Relaxed structures: Cu3AsS4

A uniaxial stress strained Cu3AsS4 along [001]. Positive strain is tensile. The atoms and the rest of the lattice relaxed, so that the only stress is the imposed one.

Cu3AsS4 (P-43m), relaxed in MS-B86bl (VASP):
{"group": "P-43m", "cell": {"a": 5.293}, "sites": [["As", "1a", 0, 0, 0], ["Cu", "3c", 0, 0.5, 0.5], ["S", "4e", 0.2532, 0.2532, 0.2532]]}

Cu3AsS4 (P-43m), +1% uniaxial strain along [001], relaxed in r2SCAN (VASP):
{"group": "P-42m", "cell": {"a": 5.238, "c": 5.311}, "sites": [["As", "1a", 0, 0, 0], ["Cu", "1d", 0.5, 0.5, 0], ["Cu", "2f", 0, 0.5, 0.5], ["S", "4n", 0.2524, 0.2524, 0.2519]]}

Cu3AsS4 (P-43m), +1% uniaxial strain along [001], relaxed in PBEsol (Quantum ESPRESSO):
{"group": "P-42m", "cell": {"a": 5.206, "c": 5.28}, "sites": [["As", "1a", 0, 0, 0], ["Cu", "1d", 0.5, 0.5, 0], ["Cu", "2f", 0, 0.5, 0.5], ["S", "4n", 0.257, 0.257, 0.2565]]}

Cu3AsS4 (P-43m), +1% uniaxial strain along [001], relaxed in MS-B86bl (VASP):
{"group": "P-42m", "cell": {"a": 5.275, "c": 5.346}, "sites": [["As", "1a", 0, 0, 0], ["Cu", "1d", 0.5, 0.5, 0], ["Cu", "2f", 0, 0.5, 0.5], ["S", "4n", 0.2533, 0.2533, 0.2529]]}

Cu3AsS4 (P-43m), +2% uniaxial strain along [001], relaxed in r2SCAN (VASP):
{"group": "P-42m", "cell": {"a": 5.218, "c": 5.364}, "sites": [["As", "1a", 0, 0, 0], ["Cu", "1d", 0.5, 0.5, 0], ["Cu", "2f", 0, 0.5, 0.5], ["S", "4n", 0.2526, 0.2526, 0.2516]]}

Cu3AsS4 (P-43m), +2% uniaxial strain along [001], relaxed in PBEsol (Quantum ESPRESSO):
{"group": "P-42m", "cell": {"a": 5.185, "c": 5.332}, "sites": [["As", "1a", 0, 0, 0], ["Cu", "1d", 0.5, 0.5, 0], ["Cu", "2f", 0, 0.5, 0.5], ["S", "4n", 0.2571, 0.2571, 0.2562]]}

Cu3AsS4 (P-43m), +2% uniaxial strain along [001], relaxed in MS-B86bl (VASP):
{"group": "P-42m", "cell": {"a": 5.256, "c": 5.399}, "sites": [["As", "1a", 0, 0, 0], ["Cu", "1d", 0.5, 0.5, 0], ["Cu", "2f", 0, 0.5, 0.5], ["S", "4n", 0.2535, 0.2535, 0.2525]]}

Cu3AsS4 (P-43m), +3% uniaxial strain along [001], relaxed in r2SCAN (VASP):
{"group": "P-42m", "cell": {"a": 5.199, "c": 5.416}, "sites": [["As", "1a", 0, 0, 0], ["Cu", "1d", 0.5, 0.5, 0], ["Cu", "2f", 0, 0.5, 0.5], ["S", "4n", 0.2527, 0.2527, 0.2513]]}

Cu3AsS4 (P-43m), +3% uniaxial strain along [001], relaxed in PBEsol (Quantum ESPRESSO):
{"group": "P-42m", "cell": {"a": 5.165, "c": 5.384}, "sites": [["As", "1a", 0, 0, 0], ["Cu", "1d", 0.5, 0.5, 0], ["Cu", "2f", 0, 0.5, 0.5], ["S", "4n", 0.2572, 0.2572, 0.2559]]}

Cu3AsS4 (P-43m), +3% uniaxial strain along [001], relaxed in MS-B86bl (VASP):
{"group": "P-42m", "cell": {"a": 5.237, "c": 5.452}, "sites": [["As", "1a", 0, 0, 0], ["Cu", "1d", 0.5, 0.5, 0], ["Cu", "2f", 0, 0.5, 0.5], ["S", "4n", 0.2536, 0.2536, 0.2522]]}

Cu3AsS4 (P-43m), +3% uniaxial strain along [001], other dimensions held, relaxed in r2SCAN (VASP):
{"group": "P-42m", "cell": {"a": 5.258, "c": 5.416}, "sites": [["As", "1a", 0, 0, 0], ["Cu", "1d", 0.5, 0.5, 0], ["Cu", "2f", 0, 0.5, 0.5], ["S", "4n", 0.2525, 0.2525, 0.2514]]}

Cu3AsS4 (P-43m), +3% uniaxial strain along [001], other dimensions held, relaxed in PBEsol (Quantum ESPRESSO):
{"group": "P-42m", "cell": {"a": 5.227, "c": 5.384}, "sites": [["As", "1a", 0, 0, 0], ["Cu", "1d", 0.5, 0.5, 0], ["Cu", "2f", 0, 0.5, 0.5], ["S", "4n", 0.2573, 0.2573, 0.2563]]}

Cu3AsS4 (P-43m), +3% uniaxial strain along [001], other dimensions held, relaxed in MS-B86bl (VASP):
{"group": "P-42m", "cell": {"a": 5.293, "c": 5.452}, "sites": [["As", "1a", 0, 0, 0], ["Cu", "1d", 0.5, 0.5, 0], ["Cu", "2f", 0, 0.5, 0.5], ["S", "4n", 0.2534, 0.2534, 0.2524]]}
